Monoclinic KSiN5O2 from first principles

KSiN5O2 was built from KCN5O2 (P21/c) by replacing C by Si.

How was it computed?
The geometry is from PBEsol (our DFT code, 420 eV cutoff) under symmetry constraints. Single-point runs followed with the hybrid HSE06 (our DFT code). Values from the machine-learned potential MACE-MPA-0 follow a separate relaxation.

Computing times, on virtual CPUs of a shared AMD EPYC server
Method | k-points | One run
PBEsol (our DFT code) | 7×3×4 | 2 min on 2 CPUs
r2SCAN (VASP) | 7×3×4 | not given
HSE06 (our DFT code) | 3×1×2 | 62 s on 2 CPUs
HSE12 (our DFT code) | 3×1×2 | 62 s on 2 CPUs
MACE-MPA-0 | n/a | under 1 s on 1 CPU
One run is the wall time to compute the 36-atom cell from scratch, at fixed geometry with those k-points, plus any analysis of its bands, orbitals and charges, which differs between methods.

An atom moved by 1.8 Å as the cell relaxed, so its bonds may not be those that it was built with. The cell's proportions changed by 29% as it relaxed.

Where are the atoms?
data_KSiN5O2
_symmetry_space_group_name_H-M 'P21/c'
_symmetry_Int_Tables_number 14
_cell_length_a 4.346
_cell_length_b 14.374
_cell_length_c 9.124
_cell_angle_alpha 90
_cell_angle_beta 92.82
_cell_angle_gamma 90
loop_
_atom_site_label
_atom_site_fract_x
_atom_site_fract_y
_atom_site_fract_z
Si1 0.1626 0.4288 0.4395
N1 0.2263 0.9674 0.0432
N2 0.4276 0.8956 0.0438
N3 0.2922 0.8131 0.0588
N4 0.0059 0.3144 0.4359
N5 0.2201 0.4703 0.2392
O1 0.1657 0.5529 0.2049
O2 0.31 0.4144 0.1485
K1 0.3355 0.1597 0.3778

What does the calculation predict?
Property | PBEsol | HSE06 | MACE-MPA-0
Band gap (eV) | 1.38 | 2.67 | n/a
Formation energy (eV/atom) | −0.417 | n/a | −0.377
Volume per atom (Å³) | 15.81 | n/a | 15.26
Bulk modulus (GPa) | 14 | n/a | n/a

In PBEsol the gap is nearly direct; the valence edge is mainly N p; the conduction edge is mainly O p and N p. Local-orbital PBEsol in the program SIESTA disagrees on the formation energy, giving −0.591 eV/atom.

What is known of its stability?
At 0 K, PBEsol finds no imaginary vibration at the zone centre, though MACE-MPA-0 finds almost no stiffness against one strain.